Relaxed structures: Rb2AsOF5

In Rb2AsOF5, a fraction x of the Rb atoms was replaced by K. Every composition used one cell of 9 atoms with 2 of these sites, and the atoms and the lattice relaxed.

Rb2AsOF5 (I4mm), relaxed in HSE06 (VASP):
{"group": "I4mm", "cell": {"a": 5.967, "c": 9.178}, "sites": [["As", "2a", 0, 0, 0.2385], ["F", "2a", 0, 0, 0.4369], ["F", "8c", 0.2119, 0.2119, 0.2617], ["O", "2a", 0, 0, 0.0575], ["Rb", "4b", 0, 0.5, 0.4996]]}

Rb2AsOF5 (I4mm), relaxed in PBEsol (VASP):
{"group": "I4mm", "cell": {"a": 5.902, "c": 9.008}, "sites": [["As", "2a", 0, 0, 0.2378], ["F", "2a", 0, 0, 0.4425], ["F", "8c", 0.217, 0.217, 0.2619], ["O", "2a", 0, 0, 0.0516], ["Rb", "4b", 0, 0.5, 0.4998]]}

Rb2AsOF5 (I4mm), relaxed in r2SCAN (VASP):
{"group": "I4mm", "cell": {"a": 5.895, "c": 8.963}, "sites": [["As", "2a", 0, 0, 0.2378], ["F", "2a", 0, 0, 0.4415], ["F", "8c", 0.2154, 0.2154, 0.2615], ["O", "2a", 0, 0, 0.052], ["Rb", "4b", 0, 0.5, 0.0009]]}

Rb2AsOF5 (I4mm), relaxed in OFR2 (VASP):
{"group": "I4mm", "cell": {"a": 5.854, "c": 8.856}, "sites": [["As", "2a", 0, 0, 0.2372], ["F", "2a", 0, 0, 0.445], ["F", "8c", 0.2188, 0.2188, 0.2616], ["O", "2a", 0, 0, 0.0478], ["Rb", "4b", 0, 0.5, 0.0013]]}

Rb2AsOF5 (I4mm), relaxed in LDA (SIESTA):
{"group": "I4mm", "cell": {"a": 5.743, "c": 8.51}, "sites": [["As", "2a", 0, 0, 0.2357], ["F", "2a", 0, 0, 0.4535], ["F", "8c", 0.225, 0.225, 0.2619], ["O", "2a", 0, 0, 0.0391], ["Rb", "4b", 0, 0.5, 0.0016]]}

KRbAsOF5 (Imm2), relaxed in HSE06 (VASP):
{"group": "Imm2", "cell": {"a": 5.786, "b": 5.897, "c": 9.076}, "sites": [["As", "2a", 0, 0, 0.2388], ["F", "2a", 0, 0, 0.4398], ["F", "8e", 0.2175, 0.2148, 0.2625], ["K", "2b", 0, 0.5, 0.4909], ["O", "2a", 0, 0, 0.0557], ["Rb", "2b", 0, 0.5, 0.0039]]}

KRbAsOF5 (Imm2), relaxed in PBEsol (VASP):
{"group": "Imm2", "cell": {"a": 5.737, "b": 5.839, "c": 8.911}, "sites": [["As", "2a", 0, 0, 0.2381], ["F", "2a", 0, 0, 0.4453], ["F", "8e", 0.2222, 0.2198, 0.2626], ["K", "2b", 0, 0.5, 0.4915], ["O", "2a", 0, 0, 0.0498], ["Rb", "2b", 0, 0.5, 0.0038]]}

KRbAsOF5 (Imm2), relaxed in r2SCAN (VASP):
{"group": "Imm2", "cell": {"a": 5.712, "b": 5.829, "c": 8.843}, "sites": [["As", "2a", 0, 0, 0.2379], ["F", "2a", 0, 0, 0.4447], ["F", "8e", 0.2214, 0.2183, 0.2621], ["K", "2b", 0, 0.5, 0.4932], ["O", "2a", 0, 0, 0.0496], ["Rb", "2b", 0, 0.5, 0.0053]]}

KRbAsOF5 (Imm2), relaxed in OFR2 (VASP):
{"group": "Imm2", "cell": {"a": 5.683, "b": 5.795, "c": 8.749}, "sites": [["As", "2a", 0, 0, 0.2374], ["F", "2a", 0, 0, 0.448], ["F", "8e", 0.2244, 0.2214, 0.2623], ["K", "2b", 0, 0.5, 0.4938], ["O", "2a", 0, 0, 0.0455], ["Rb", "2b", 0, 0.5, 0.0053]]}

KRbAsOF5 (Imm2), relaxed in LDA (SIESTA):
{"group": "Imm2", "cell": {"a": 5.565, "b": 5.679, "c": 8.415}, "sites": [["As", "2a", 0, 0, 0.2359], ["F", "2a", 0, 0, 0.4565], ["F", "8e", 0.231, 0.228, 0.2626], ["K", "2b", 0, 0.5, 0.4939], ["O", "2a", 0, 0, 0.0371], ["Rb", "2b", 0, 0.5, 0.0055]]}

K2AsOF5 (I4mm), relaxed in HSE06 (VASP):
{"group": "I4mm", "cell": {"a": 5.698, "c": 8.92}, "sites": [["As", "2a", 0, 0, 0.2387], ["F", "2a", 0, 0, 0.4436], ["F", "8c", 0.2212, 0.2212, 0.2629], ["K", "4b", 0, 0.5, 0.4964], ["O", "2a", 0, 0, 0.0525]]}

K2AsOF5 (I4mm), relaxed in PBEsol (VASP):
{"group": "I4mm", "cell": {"a": 5.656, "c": 8.769}, "sites": [["As", "2a", 0, 0, 0.2381], ["F", "2a", 0, 0, 0.449], ["F", "8c", 0.2257, 0.2257, 0.263], ["K", "4b", 0, 0.5, 0.4967], ["O", "2a", 0, 0, 0.0467]]}

K2AsOF5 (I4mm), relaxed in r2SCAN (VASP):
{"group": "I4mm", "cell": {"a": 5.626, "c": 8.671}, "sites": [["As", "2a", 0, 0, 0.2378], ["F", "2a", 0, 0, 0.4491], ["F", "8c", 0.2251, 0.2251, 0.2624], ["K", "4b", 0, 0.5, 0.4985], ["O", "2a", 0, 0, 0.0457]]}

K2AsOF5 (I4mm), relaxed in OFR2 (VASP):
{"group": "I4mm", "cell": {"a": 5.603, "c": 8.587}, "sites": [["As", "2a", 0, 0, 0.2373], ["F", "2a", 0, 0, 0.4523], ["F", "8c", 0.2279, 0.2279, 0.2625], ["K", "4b", 0, 0.5, 0.4987], ["O", "2a", 0, 0, 0.0418]]}
